Tetragonal Pb3CdS2Te2 from first principles

Pb3CdS2Te2 was derived from Pb3SnS2Te2 (P4/mmm; itself made from Pb3SnTe4 by substitution) by replacing Sn by Hg, then replacing Hg by Cd.

PBE: plane-wave DFT (VASP), gave the structure
MACE-MPA-0: machine-learned potential, relaxed for itself

Computing times, on virtual CPUs of a shared server
Method | k-points | One run
PBE (VASP) | 9×9×3 | 3.5 min on 1 CPU
revTPSS (VASP) | 9×9×3 | 7.2 min on 2 CPUs
MACE-MPA-0 | n/a | under 1 s on 1 CPU
One run is the wall time to compute the 8-atom cell from scratch, at fixed geometry with those k-points, plus any analysis of its bands, orbitals and charges, which differs between methods.

A machine-learned potential finds that this structure, once disturbed, distorts and gains at least 50 meV per atom. The density of states is a broadened average over interpolated bands, and can be 20% or more from the value at the Fermi level itself. The orbitals' densities at the program's own Fermi level add up to more than the PBE density of states. Two such values in three are over 10% too low, and some by half. The formation energy's elemental references include the S8 molecule.

Method | Formation energy (eV/atom) | Volume per atom (Å³) | Density of states at E_F (states/eV per atom)
PBE | −0.357 | 30.01 | 0.12
MACE-MPA-0 | −0.383 | 30.24 | n/a

It has no band gap in PBE.

At 0 K, MACE-MPA-0 finds it unstable, with imaginary vibration at the zone centre (down to 96i cm⁻¹).

data_Pb3CdS2Te2
_symmetry_space_group_name_H-M 'P4/mmm'
_symmetry_Int_Tables_number 123
_cell_length_a 4.363
_cell_length_b 4.363
_cell_length_c 12.612
_cell_angle_alpha 90
_cell_angle_beta 90
_cell_angle_gamma 90
loop_
_atom_site_label
_atom_site_fract_x
_atom_site_fract_y
_atom_site_fract_z
S1 0 0 0.2441
Cd1 0 0 0
Te1 0.5 0.5 0
Te2 0.5 0.5 0.5
Pb1 0.5 0.5 0.2471
Pb2 0 0 0.5